Relaxed structures: Sc2Cu4Ga3Al

In Sc2Cu4Ga3Al, one Al atom in 4 was replaced by Fe or Ge. All runs used one cell of 40 atoms, in which the atoms and the lattice relaxed.

Sc2Cu4Ga3Al (P-4m2), relaxed in r2SCAN:
{"group": "P-4m2", "cell": {"a": 3.9, "c": 10.311}, "sites": [["Al", "1d", 0, 0, 0.5], ["Cu", "1a", 0, 0, 0], ["Cu", "1b", 0.5, 0.5, 0], ["Cu", "2g", 0, 0.5, 0.6403], ["Ga", "1c", 0.5, 0.5, 0.5], ["Ga", "2g", 0, 0.5, 0.8635], ["Sc", "2g", 0, 0.5, 0.2495]]}

Sc2Cu4Ga3Al (P-4m2), relaxed in PBEsol:
{"group": "P-4m2", "cell": {"a": 3.863, "c": 10.349}, "sites": [["Al", "1d", 0, 0, 0.5], ["Cu", "1a", 0, 0, 0], ["Cu", "1b", 0.5, 0.5, 0], ["Cu", "2g", 0, 0.5, 0.6411], ["Ga", "1c", 0.5, 0.5, 0.5], ["Ga", "2g", 0, 0.5, 0.8625], ["Sc", "2g", 0, 0.5, 0.2498]]}

Sc2Cu4Ga3Al (P-4m2), relaxed in HISS:
{"group": "P-4m2", "cell": {"a": 3.906, "c": 10.406}, "sites": [["Al", "1d", 0, 0, 0.5], ["Cu", "1a", 0, 0, 0], ["Cu", "1b", 0.5, 0.5, 0], ["Cu", "2g", 0, 0.5, 0.6401], ["Ga", "1c", 0.5, 0.5, 0.5], ["Ga", "2g", 0, 0.5, 0.8622], ["Sc", "2g", 0, 0.5, 0.2511]]}

Sc2Cu4Ga3Al (P-4m2), relaxed in HSE06:
{"group": "P-4m2", "cell": {"a": 3.916, "c": 10.444}, "sites": [["Al", "1d", 0, 0, 0.5], ["Cu", "1a", 0, 0, 0], ["Cu", "1b", 0.5, 0.5, 0], ["Cu", "2g", 0, 0.5, 0.64], ["Ga", "1c", 0.5, 0.5, 0.5], ["Ga", "2g", 0, 0.5, 0.8619], ["Sc", "2g", 0, 0.5, 0.2515]]}

Fe substituting for Al in Sc2Cu4Ga3Al (P-4m2), 1 in 4, spin-polarized, relaxed in r2SCAN:
{"group": "I-4m2", "cell": {"a": 7.726, "c": 20.927}, "sites": [["Al", "2b", 0, 0, 0.5], ["Al", "4f", 0, 0.5, 0.0012], ["Cu", "2c", 0, 0.5, 0.25], ["Cu", "2d", 0, 0.5, 0.75], ["Cu", "4e", 0, 0, 0.2509], ["Cu", "8h", 0.249, 0.251, 0.75], ["Cu", "8i", 0, 0.2467, 0.0713], ["Cu", "8i", 0, 0.25, 0.5698], ["Fe", "2a", 0, 0, 0], ["Ga", "8g", 0.246, 0.246, 0], ["Ga", "8i", 0, 0.249, 0.1814], ["Ga", "8i", 0, 0.25, 0.6802], ["Sc", "8i", 0, 0.2508, 0.8763], ["Sc", "8i", 0, 0.2517, 0.3752]]}

Fe substituting for Al in Sc2Cu4Ga3Al (P-4m2), 1 in 4, spin-polarized, relaxed in PBEsol:
{"group": "I-4m2", "cell": {"a": 7.548, "c": 21.463}, "sites": [["Al", "2b", 0, 0, 0.5], ["Al", "4f", 0, 0.5, 0.0019], ["Cu", "2c", 0, 0.5, 0.25], ["Cu", "2d", 0, 0.5, 0.75], ["Cu", "4e", 0, 0, 0.2513], ["Cu", "8h", 0.2486, 0.2514, 0.75], ["Cu", "8i", 0, 0.2457, 0.073], ["Cu", "8i", 0, 0.2503, 0.5706], ["Fe", "2a", 0, 0, 0], ["Ga", "8g", 0.2423, 0.2423, 0], ["Ga", "8i", 0, 0.2486, 0.1804], ["Ga", "8i", 0, 0.2511, 0.6787], ["Sc", "8i", 0, 0.2494, 0.8781], ["Sc", "8i", 0, 0.2516, 0.3751]]}

Ge substituting for Al in Sc2Cu4Ga3Al (P-4m2), 1 in 4, relaxed in r2SCAN:
{"group": "I-4m2", "cell": {"a": 7.817, "c": 20.528}, "sites": [["Al", "2b", 0, 0, 0.5], ["Al", "4f", 0, 0.5, 0.5009], ["Cu", "2c", 0, 0.5, 0.25], ["Cu", "2d", 0, 0.5, 0.75], ["Cu", "4e", 0, 0, 0.2487], ["Cu", "8h", 0.248, 0.252, 0.25], ["Cu", "8i", 0, 0.2493, 0.0687], ["Cu", "8i", 0, 0.2501, 0.5712], ["Ga", "8g", 0.2457, 0.2457, 0.5], ["Ga", "8i", 0, 0.2496, 0.6831], ["Ga", "8i", 0, 0.2506, 0.181], ["Ge", "2a", 0, 0, 0], ["Sc", "8i", 0, 0.25, 0.8739], ["Sc", "8i", 0, 0.2501, 0.3739]]}

Ge substituting for Al in Sc2Cu4Ga3Al (P-4m2), 1 in 4, relaxed in PBEsol:
{"group": "I-4m2", "cell": {"a": 7.743, "c": 20.605}, "sites": [["Al", "2b", 0, 0, 0.5], ["Al", "4f", 0, 0.5, 0.5008], ["Cu", "2c", 0, 0.5, 0.25], ["Cu", "2d", 0, 0.5, 0.75], ["Cu", "4e", 0, 0, 0.2489], ["Cu", "8h", 0.2483, 0.2517, 0.25], ["Cu", "8i", 0, 0.2493, 0.0692], ["Cu", "8i", 0, 0.2501, 0.5715], ["Ga", "8g", 0.2462, 0.2462, 0.5], ["Ga", "8i", 0, 0.2497, 0.6824], ["Ga", "8i", 0, 0.2507, 0.1806], ["Ge", "2a", 0, 0, 0], ["Sc", "8i", 0, 0.2495, 0.8743], ["Sc", "8i", 0, 0.2502, 0.3742]]}

Ge substituting for Al in Sc2Cu4Ga3Al (P-4m2), 1 in 4, relaxed in HISS:
{"group": "I-4m2", "cell": {"a": 7.831, "c": 20.691}, "sites": [["Al", "2b", 0, 0, 0.5], ["Al", "4f", 0, 0.5, 0.5006], ["Cu", "2c", 0, 0.5, 0.25], ["Cu", "2d", 0, 0.5, 0.75], ["Cu", "4e", 0, 0, 0.2489], ["Cu", "8h", 0.2481, 0.2519, 0.25], ["Cu", "8i", 0, 0.2491, 0.0688], ["Cu", "8i", 0, 0.2505, 0.5711], ["Ga", "8g", 0.2461, 0.2461, 0.5], ["Ga", "8i", 0, 0.2501, 0.6827], ["Ga", "8i", 0, 0.2508, 0.1808], ["Ge", "2a", 0, 0, 0], ["Sc", "8i", 0, 0.2488, 0.8746], ["Sc", "8i", 0, 0.2498, 0.3741]]}

Ge substituting for Al in Sc2Cu4Ga3Al (P-4m2), 1 in 4, relaxed in HSE06:
{"group": "I-4m2", "cell": {"a": 7.85, "c": 20.787}, "sites": [["Al", "2b", 0, 0, 0.5], ["Al", "4f", 0, 0.5, 0.5008], ["Cu", "2c", 0, 0.5, 0.25], ["Cu", "2d", 0, 0.5, 0.75], ["Cu", "4e", 0, 0, 0.2489], ["Cu", "8h", 0.248, 0.252, 0.25], ["Cu", "8i", 0, 0.2497, 0.0688], ["Cu", "8i", 0, 0.2503, 0.5711], ["Ga", "8g", 0.246, 0.246, 0.5], ["Ga", "8i", 0, 0.2501, 0.6824], ["Ga", "8i", 0, 0.2506, 0.1806], ["Ge", "2a", 0, 0, 0], ["Sc", "8i", 0, 0.2489, 0.8751], ["Sc", "8i", 0, 0.2498, 0.3745]]}
